Relaxed structures: HfV2

In HfV2, one V atom in 16 was replaced by Ti, Ta or W. All runs used one cell of 24 atoms, in which the atoms and the lattice relaxed.

HfV2 (Fd-3m), relaxed in PBE:
{"group": "Fd-3m", "origin": 2, "cell": {"a": 7.317}, "sites": [["Hf", "8b", 0.125, 0.125, 0.625], ["V", "16c", 0, 0, 0]]}

Ti substituting for V in HfV2 (Fd-3m), 1 in 16, relaxed in PBE:
{"group": "R-3m", "cell": {"a": 10.287, "c": 12.984}, "sites": [["Hf", "6c", 0, 0, 0.3789], ["Hf", "18h", 0.001, 0.5005, 0.3747], ["Ti", "3a", 0, 0, 0], ["V", "9e", 0, 0.5, 0], ["V", "18g", 0, 0.2504, 0.5], ["V", "18h", 0.0834, 0.1669, 0.1765]]}

Ti substituting for V in HfV2 (Fd-3m), 1 in 16, relaxed in r2SCAN:
{"group": "R-3m", "cell": {"a": 10.231, "c": 12.98}, "sites": [["Hf", "6c", 0, 0, 0.3811], ["Hf", "18h", 0.0011, 0.5005, 0.3741], ["Ti", "3a", 0, 0, 0], ["V", "9e", 0, 0.5, 0], ["V", "18g", 0, 0.2522, 0.5], ["V", "18h", 0.0832, 0.1664, 0.1793]]}

Ta substituting for V in HfV2 (Fd-3m), 1 in 16, relaxed in PBE:
{"group": "R-3m", "cell": {"a": 10.519, "c": 12.465}, "sites": [["Hf", "6c", 0, 0, 0.3758], ["Hf", "18h", 0.0008, 0.5004, 0.3746], ["Ta", "3a", 0, 0, 0], ["V", "9e", 0, 0.5, 0], ["V", "18g", 0, 0.248, 0.5], ["V", "18h", 0.0857, 0.1713, 0.1763]]}

Ta substituting for V in HfV2 (Fd-3m), 1 in 16, relaxed in r2SCAN:
{"group": "R-3m", "cell": {"a": 10.604, "c": 12.115}, "sites": [["Hf", "6c", 0, 0, 0.3764], ["Hf", "18h", 0.0009, 0.5005, 0.3738], ["Ta", "3a", 0, 0, 0], ["V", "9e", 0, 0.5, 0], ["V", "18g", 0, 0.2498, 0.5], ["V", "18h", 0.0853, 0.1705, 0.1788]]}

W substituting for V in HfV2 (Fd-3m), 1 in 16, relaxed in PBE:
{"group": "R-3m", "cell": {"a": 10.514, "c": 12.381}, "sites": [["Hf", "6c", 0, 0, 0.3745], ["Hf", "18h", 0.0002, 0.5001, 0.6256], ["V", "9e", 0, 0.5, 0], ["V", "18g", 0, 0.249, 0.5], ["V", "18h", 0.085, 0.1701, 0.171], ["W", "3a", 0, 0, 0]]}

W substituting for V in HfV2 (Fd-3m), 1 in 16, relaxed in r2SCAN:
{"group": "R-3m", "cell": {"a": 10.595, "c": 12.037}, "sites": [["Hf", "6c", 0, 0, 0.3749], ["Hf", "18h", 0.0004, 0.5002, 0.6264], ["V", "9e", 0, 0.5, 0], ["V", "18g", 0, 0.2504, 0.5], ["V", "18h", 0.0845, 0.1691, 0.1729], ["W", "3a", 0, 0, 0]]}
